Relaxed structures: Ir2Ni4GaSi

In Ir2Ni4GaSi, one Si atom in 4 was replaced by Co, In or Sn. All runs used one cell of 32 atoms, in which the atoms and the lattice relaxed.

Ir2Ni4GaSi (P-4m2), spin-polarized, relaxed in r2SCAN:
{"group": "P-4m2", "cell": {"a": 3.778, "c": 6.743}, "sites": [["Ga", "1b", 0.5, 0.5, 0], ["Ir", "2g", 0, 0.5, 0.736], ["Ni", "1a", 0, 0, 0], ["Ni", "1c", 0.5, 0.5, 0.5], ["Ni", "2g", 0, 0.5, 0.2601], ["Si", "1d", 0, 0, 0.5]]}

Ir2Ni4GaSi (P-4m2), spin-polarized, relaxed in r2SCAN+rVV10:
{"group": "P-4m2", "cell": {"a": 3.765, "c": 6.73}, "sites": [["Ga", "1b", 0.5, 0.5, 0], ["Ir", "2g", 0, 0.5, 0.7366], ["Ni", "1a", 0, 0, 0], ["Ni", "1c", 0.5, 0.5, 0.5], ["Ni", "2g", 0, 0.5, 0.2597], ["Si", "1d", 0, 0, 0.5]]}

Co substituting for Si in Ir2Ni4GaSi (P-4m2), 1 in 4, spin-polarized, relaxed in r2SCAN:
{"group": "I-4m2", "cell": {"a": 7.54, "c": 13.566}, "sites": [["Co", "2a", 0, 0, 0], ["Ga", "8h", 0.2466, 0.2534, 0.75], ["Ir", "8i", 0, 0.2518, 0.6144], ["Ir", "8i", 0, 0.254, 0.124], ["Ni", "2c", 0, 0.5, 0.25], ["Ni", "2d", 0, 0.5, 0.75], ["Ni", "4e", 0, 0, 0.2523], ["Ni", "8g", 0.2412, 0.2412, 0], ["Ni", "8i", 0, 0.2479, 0.3824], ["Ni", "8i", 0, 0.2483, 0.8766], ["Si", "2b", 0, 0, 0.5], ["Si", "4f", 0, 0.5, 0.0023]]}

Co substituting for Si in Ir2Ni4GaSi (P-4m2), 1 in 4, spin-polarized, relaxed in PBEsol:
{"group": "I-4m2", "cell": {"a": 7.44, "c": 13.715}, "sites": [["Co", "2a", 0, 0, 0], ["Ga", "8h", 0.2454, 0.2546, 0.75], ["Ir", "8i", 0, 0.2519, 0.1252], ["Ir", "8i", 0, 0.2527, 0.6137], ["Ni", "2c", 0, 0.5, 0.25], ["Ni", "2d", 0, 0.5, 0.75], ["Ni", "4e", 0, 0, 0.2538], ["Ni", "8g", 0.2381, 0.2381, 0], ["Ni", "8i", 0, 0.2474, 0.8757], ["Ni", "8i", 0, 0.2489, 0.3819], ["Si", "2b", 0, 0, 0.5], ["Si", "4f", 0, 0.5, 0.0032]]}

Co substituting for Si in Ir2Ni4GaSi (P-4m2), 1 in 4, spin-polarized, relaxed in r2SCAN+rVV10:
{"group": "I-4m2", "cell": {"a": 7.512, "c": 13.541}, "sites": [["Co", "2a", 0, 0, 0], ["Ga", "8h", 0.2467, 0.2533, 0.75], ["Ir", "8i", 0, 0.2517, 0.6148], ["Ir", "8i", 0, 0.2538, 0.124], ["Ni", "2c", 0, 0.5, 0.25], ["Ni", "2d", 0, 0.5, 0.75], ["Ni", "4e", 0, 0, 0.2522], ["Ni", "8g", 0.2415, 0.2415, 0], ["Ni", "8i", 0, 0.248, 0.3821], ["Ni", "8i", 0, 0.2483, 0.8766], ["Si", "2b", 0, 0, 0.5], ["Si", "4f", 0, 0.5, 0.0022]]}

In substituting for Si in Ir2Ni4GaSi (P-4m2), 1 in 4, spin-polarized, relaxed in r2SCAN:
{"group": "I-4m2", "cell": {"a": 7.615, "c": 13.576}, "sites": [["Ga", "8h", 0.2463, 0.2537, 0.75], ["In", "2a", 0, 0, 0], ["Ir", "8i", 0, 0.2507, 0.6164], ["Ir", "8i", 0, 0.2658, 0.1263], ["Ni", "2c", 0, 0.5, 0.25], ["Ni", "2d", 0, 0.5, 0.75], ["Ni", "4e", 0, 0, 0.2493], ["Ni", "8g", 0.2479, 0.2479, 0], ["Ni", "8i", 0, 0.2449, 0.3808], ["Ni", "8i", 0, 0.2561, 0.873], ["Si", "2b", 0, 0, 0.5], ["Si", "4f", 0, 0.5, 0.5004]]}

In substituting for Si in Ir2Ni4GaSi (P-4m2), 1 in 4, spin-polarized, relaxed in PBEsol:
{"group": "I-4m2", "cell": {"a": 7.533, "c": 13.686}, "sites": [["Ga", "8h", 0.2464, 0.2536, 0.75], ["In", "2a", 0, 0, 0], ["Ir", "8i", 0, 0.2501, 0.6174], ["Ir", "8i", 0, 0.267, 0.126], ["Ni", "2c", 0, 0.5, 0.25], ["Ni", "2d", 0, 0.5, 0.75], ["Ni", "4e", 0, 0, 0.2484], ["Ni", "8g", 0.2483, 0.2483, 0], ["Ni", "8i", 0, 0.2438, 0.3798], ["Ni", "8i", 0, 0.2554, 0.8732], ["Si", "2b", 0, 0, 0.5], ["Si", "4f", 0, 0.5, 0.5013]]}

In substituting for Si in Ir2Ni4GaSi (P-4m2), 1 in 4, spin-polarized, relaxed in r2SCAN+rVV10:
{"group": "I-4m2", "cell": {"a": 7.585, "c": 13.554}, "sites": [["Ga", "8h", 0.2464, 0.2536, 0.75], ["In", "2a", 0, 0, 0], ["Ir", "8i", 0, 0.2507, 0.6168], ["Ir", "8i", 0, 0.2655, 0.1264], ["Ni", "2c", 0, 0.5, 0.25], ["Ni", "2d", 0, 0.5, 0.75], ["Ni", "4e", 0, 0, 0.2493], ["Ni", "8g", 0.2481, 0.2481, 0], ["Ni", "8i", 0, 0.245, 0.3805], ["Ni", "8i", 0, 0.2557, 0.873], ["Si", "2b", 0, 0, 0.5], ["Si", "4f", 0, 0.5, 0.5005]]}

Sn substituting for Si in Ir2Ni4GaSi (P-4m2), 1 in 4, spin-polarized, relaxed in r2SCAN:
{"group": "I-4m2", "cell": {"a": 7.604, "c": 13.611}, "sites": [["Ga", "8h", 0.2465, 0.2535, 0.75], ["Ir", "8i", 0, 0.2506, 0.6167], ["Ir", "8i", 0, 0.2641, 0.1258], ["Ni", "2c", 0, 0.5, 0.25], ["Ni", "2d", 0, 0.5, 0.75], ["Ni", "4e", 0, 0, 0.2503], ["Ni", "8g", 0.2488, 0.2488, 0], ["Ni", "8i", 0, 0.2459, 0.3809], ["Ni", "8i", 0, 0.2557, 0.8732], ["Si", "2b", 0, 0, 0.5], ["Si", "4f", 0, 0.5, 0.5005], ["Sn", "2a", 0, 0, 0]]}

Sn substituting for Si in Ir2Ni4GaSi (P-4m2), 1 in 4, spin-polarized, relaxed in PBEsol:
{"group": "I-4m2", "cell": {"a": 7.529, "c": 13.705}, "sites": [["Ga", "8h", 0.2466, 0.2534, 0.75], ["Ir", "8i", 0, 0.25, 0.6175], ["Ir", "8i", 0, 0.2646, 0.1259], ["Ni", "2c", 0, 0.5, 0.25], ["Ni", "2d", 0, 0.5, 0.75], ["Ni", "4e", 0, 0, 0.2496], ["Ni", "8g", 0.249, 0.249, 0], ["Ni", "8i", 0, 0.2449, 0.3798], ["Ni", "8i", 0, 0.2555, 0.8734], ["Si", "2b", 0, 0, 0.5], ["Si", "4f", 0, 0.5, 0.5008], ["Sn", "2a", 0, 0, 0]]}

Sn substituting for Si in Ir2Ni4GaSi (P-4m2), 1 in 4, spin-polarized, relaxed in r2SCAN+rVV10:
{"group": "I-4m2", "cell": {"a": 7.574, "c": 13.588}, "sites": [["Ga", "8h", 0.2466, 0.2534, 0.75], ["Ir", "8i", 0, 0.2505, 0.6172], ["Ir", "8i", 0, 0.2639, 0.1259], ["Ni", "2c", 0, 0.5, 0.25], ["Ni", "2d", 0, 0.5, 0.75], ["Ni", "4e", 0, 0, 0.2502], ["Ni", "8g", 0.249, 0.249, 0], ["Ni", "8i", 0, 0.2459, 0.3805], ["Ni", "8i", 0, 0.2554, 0.8731], ["Si", "2b", 0, 0, 0.5], ["Si", "4f", 0, 0.5, 0.5006], ["Sn", "2a", 0, 0, 0]]}
